Relaxed structures: LiMgH3

Films of LiMgH3 with (11-20) faces were cut to different thicknesses. Each has the bulk's composition, and bare surfaces. The in-plane lattice was held at the bulk's, and all atoms relaxed.

LiMgH3 (R3c), relaxed in PBEsol (VASP):
{"group": "R3c", "cell": {"a": 4.92, "c": 13.163}, "sites": [["H", "18b", 0.0361, 0.3668, 0.5634], ["Li", "6a", 0, 0, 0.2896], ["Mg", "6a", 0, 0, 0.5]]}

The (11-20) surface of LiMgH3 (R3c), 5.0 Å film, relaxed in PBE (GPAW):
20
Lattice="7.2449 0.0001 0 -0.4617 5.2634 0 0 0 17.4632" pbc="T T F"
H 3.77 4.158 6.513
H 6.84 0.789 6.838
H 1.617 2.302 6.84
Li 1.524 0.424 7.186
Li 5.178 0.178 7.383
Mg 3.295 2.803 7.614
Mg -0.141 2.428 7.723
H 3.278 0.854 8.076
H 5.258 2.533 8.185
H 0.467 4.16 8.261
H 0.698 1.528 9.203
H 5.027 5.165 9.278
H 3.047 3.485 9.387
Mg -0.372 5.06 9.741
Mg 3.525 0.171 9.849
Li 4.948 2.81 10.08
Li 1.294 3.056 10.277
H 6.609 3.42 10.625
H 1.386 4.934 10.623
H 4 1.526 10.951

The (11-20) surface of LiMgH3 (R3c), 7.4 Å film, relaxed in PBE (GPAW):
30
Lattice="7.2449 0.0001 0 -0.4617 5.2634 0 0 0 19.9417" pbc="T T F"
H 4.048 4.007 6.46
H 6.825 0.859 6.761
H 1.594 2.382 6.863
Li 5.249 0.132 7.381
Li 1.387 0.488 7.439
Mg 3.34 2.728 7.526
Mg 7.02 2.512 7.633
H 3.268 0.776 8.105
H 5.231 2.395 8.245
H 0.291 4.184 8.437
H 0.641 1.534 9.067
H 2.985 3.433 9.248
H 5.043 5.005 9.272
Mg 3.635 0.034 9.9
Li 4.897 3.105 9.943
Mg 0.013 0.034 10.042
Li 1.274 3.105 9.999
H 6.608 3.433 10.694
H 1.42 5.005 10.669
H 4.264 1.534 10.875
H 3.913 4.184 11.505
H 1.608 2.395 11.697
H 6.89 0.776 11.837
Mg 3.398 2.512 12.309
Mg 6.963 2.728 12.415
Li 5.009 0.488 12.503
Li 1.626 0.132 12.561
H 5.217 2.383 13.079
H 3.202 0.858 13.181
H 0.425 4.007 13.482

The (11-20) surface of LiMgH3 (R3c), 9.9 Å film, relaxed in PBE (GPAW):
40
Lattice="7.2449 0.0001 0 -0.4617 5.2634 0 0 0 22.4202" pbc="T T F"
H 4.1 3.965 6.463
H 6.81 0.874 6.753
H 1.596 2.393 6.864
Li 5.237 0.132 7.363
Li 1.387 0.506 7.397
Mg 3.349 2.722 7.542
Mg 7.006 2.513 7.648
H 3.273 0.761 8.072
H 5.23 2.376 8.307
H 0.287 4.19 8.401
H 0.664 1.53 9.053
H 5.024 4.992 9.247
H 2.976 3.43 9.252
Mg 3.637 0.049 9.885
Mg -0.454 5.243 9.95
Li 4.856 3.072 10.024
Li 1.305 3.063 10.051
H 1.418 5.002 10.631
H 6.629 3.418 10.756
H 4.162 1.55 10.963
H 3.931 4.182 11.457
H 6.86 0.787 11.664
H 1.649 2.371 11.79
Li 1.536 0.432 12.37
Li 5.086 0.441 12.396
Mg -0.224 2.612 12.471
Mg 3.406 2.681 12.536
H 3.207 0.799 13.169
H 5.255 2.361 13.174
H 0.433 4.162 13.368
H 0.517 1.558 14.02
H 5 5.008 14.113
H 3.042 3.393 14.348
Mg 6.775 5.144 14.772
Mg 3.58 0.09 14.878
Li 1.157 3.138 15.023
Li 5.006 2.763 15.057
H 1.365 5.025 15.556
H 6.579 3.506 15.667
H 4.331 1.334 15.957
